Relaxed structures: InGaS2

One point defect at a time was put into InGaS2: S vacancy; Ga vacancy; S interstitial. The perfect cell has 32 atoms. Its lattice was held, and the atoms relaxed.

A neutral S vacancy in InGaS2 (I4/mcm), 32-atom cell, relaxed in r2SCAN:
{"group": "Imm2", "cell": {"a": 11.16, "b": 11.818, "c": 11.16}, "sites": [["Ga", "4d", 0, 0.1036, 0.4893], ["Ga", "4d", 0, 0.1251, 0.0024], ["Ga", "4d", 0, 0.3679, 0.4889], ["Ga", "4d", 0, 0.3749, 0.0104], ["In", "4c", 0.2346, 0.5, 0.7408], ["In", "4c", 0.2401, 0, 0.7479], ["In", "8e", 0.2478, 0.2509, 0.258], ["S", "2a", 0, 0, 0.6739], ["S", "2b", 0, 0.5, 0.3399], ["S", "2b", 0, 0.5, 0.6449], ["S", "4c", 0.1556, 0.5, 0.007], ["S", "4c", 0.1564, 0, 0.0006], ["S", "4d", 0, 0.2453, 0.1634], ["S", "4d", 0, 0.2536, 0.8511], ["S", "8e", 0.1525, 0.2388, 0.4912]]}

A neutral S vacancy in InGaS2 (I4/mcm), 32-atom cell, relaxed in PBEsol:
{"group": "Imm2", "cell": {"a": 11.0, "b": 11.781, "c": 11.0}, "sites": [["Ga", "4d", 0, 0.1251, 0.0057], ["Ga", "4d", 0, 0.132, 0.4936], ["Ga", "4d", 0, 0.375, 0.9984], ["Ga", "4d", 0, 0.3958, 0.4938], ["In", "4c", 0.2381, 0, 0.7458], ["In", "4c", 0.2429, 0.5, 0.7511], ["In", "8e", 0.2483, 0.2484, 0.2528], ["S", "2a", 0, 0, 0.3409], ["S", "2a", 0, 0, 0.6517], ["S", "2b", 0, 0.5, 0.6806], ["S", "4c", 0.1586, 0, 0.0036], ["S", "4c", 0.1594, 0.5, 0.9989], ["S", "4d", 0, 0.2467, 0.8437], ["S", "4d", 0, 0.254, 0.1619], ["S", "8e", 0.1556, 0.2608, 0.4954]]}

A neutral Ga vacancy in InGaS2 (I4/mcm), 32-atom cell, relaxed in r2SCAN:
{"group": "I-4m2", "cell": {"a": 11.16, "c": 11.818}, "sites": [["Ga", "2a", 0, 0, 0], ["Ga", "2b", 0, 0, 0.5], ["Ga", "2d", 0, 0.5, 0.75], ["Ga", "4e", 0, 0, 0.2525], ["Ga", "4f", 0, 0.5, 0.0098], ["In", "16j", 0.2301, 0.2553, 0.1264], ["S", "8i", 0, 0.1555, 0.8726], ["S", "8i", 0, 0.1579, 0.3771], ["S", "8i", 0, 0.3305, 0.1162], ["S", "8i", 0, 0.3446, 0.6218]]}

A neutral Ga vacancy in InGaS2 (I4/mcm), 32-atom cell, relaxed in PBEsol:
{"group": "I-4m2", "cell": {"a": 11.0, "c": 11.781}, "sites": [["Ga", "2a", 0, 0, 0], ["Ga", "2b", 0, 0, 0.5], ["Ga", "2d", 0, 0.5, 0.75], ["Ga", "4e", 0, 0, 0.2522], ["Ga", "4f", 0, 0.5, 0.012], ["In", "16j", 0.2347, 0.2539, 0.1261], ["S", "8i", 0, 0.1586, 0.8728], ["S", "8i", 0, 0.1609, 0.3771], ["S", "8i", 0, 0.3266, 0.1161], ["S", "8i", 0, 0.3419, 0.6215]]}

A neutral S interstitial in InGaS2 (I4/mcm), 32-atom cell, relaxed in r2SCAN:
{"group": "C2", "cell": {"a": 16.254, "b": 11.16, "c": 11.16, "beta": 133.36}, "sites": [["Ga", "4c", 0.1234, 0.7456, 0.6243], ["Ga", "4c", 0.1241, 0.2664, 0.6213], ["Ga", "4c", 0.1258, 0.7551, 0.1271], ["Ga", "4c", 0.1354, 0.2326, 0.1215], ["In", "4c", 0.0004, 0.9921, 0.7479], ["In", "4c", 0.0032, 0.4955, 0.2699], ["In", "4c", 0.2489, 0.0119, 0.5077], ["In", "4c", 0.2496, 0.5024, 0.9844], ["S", "2a", 0, 0.0936, 0], ["S", "2b", 0, 0.5883, 0.5], ["S", "2b", 0, 0.9017, 0.5], ["S", "4c", 0.001, 0.7522, 0.8457], ["S", "4c", 0.0026, 0.2629, 0.6589], ["S", "4c", 0.0696, 0.4182, 0.0164], ["S", "4c", 0.2369, 0.7368, 0.9021], ["S", "4c", 0.2412, 0.1081, 0.7385], ["S", "4c", 0.2451, 0.9171, 0.2501], ["S", "4c", 0.2488, 0.2444, 0.4003]]}

A neutral S interstitial in InGaS2 (I4/mcm), 32-atom cell, relaxed in PBEsol:
{"group": "C2", "cell": {"a": 16.118, "b": 11.0, "c": 11.0, "beta": 133.04}, "sites": [["Ga", "4c", 0.1237, 0.7477, 0.6251], ["Ga", "4c", 0.1237, 0.2656, 0.6211], ["Ga", "4c", 0.126, 0.7527, 0.127], ["Ga", "4c", 0.1353, 0.233, 0.1196], ["In", "4c", 0.0035, 0.9955, 0.7508], ["In", "4c", 0.01, 0.499, 0.2763], ["In", "4c", 0.2443, 0.0083, 0.5037], ["In", "4c", 0.2471, 0.499, 0.985], ["S", "2a", 0, 0.0908, 0], ["S", "2b", 0, 0.5869, 0.5], ["S", "2b", 0, 0.9063, 0.5], ["S", "4c", 0.0009, 0.7495, 0.8426], ["S", "4c", 0.0025, 0.2618, 0.6622], ["S", "4c", 0.0702, 0.4225, 0.0155], ["S", "4c", 0.2361, 0.7384, 0.9057], ["S", "4c", 0.2402, 0.1036, 0.7398], ["S", "4c", 0.2446, 0.9183, 0.2503], ["S", "4c", 0.2481, 0.2463, 0.4015]]}
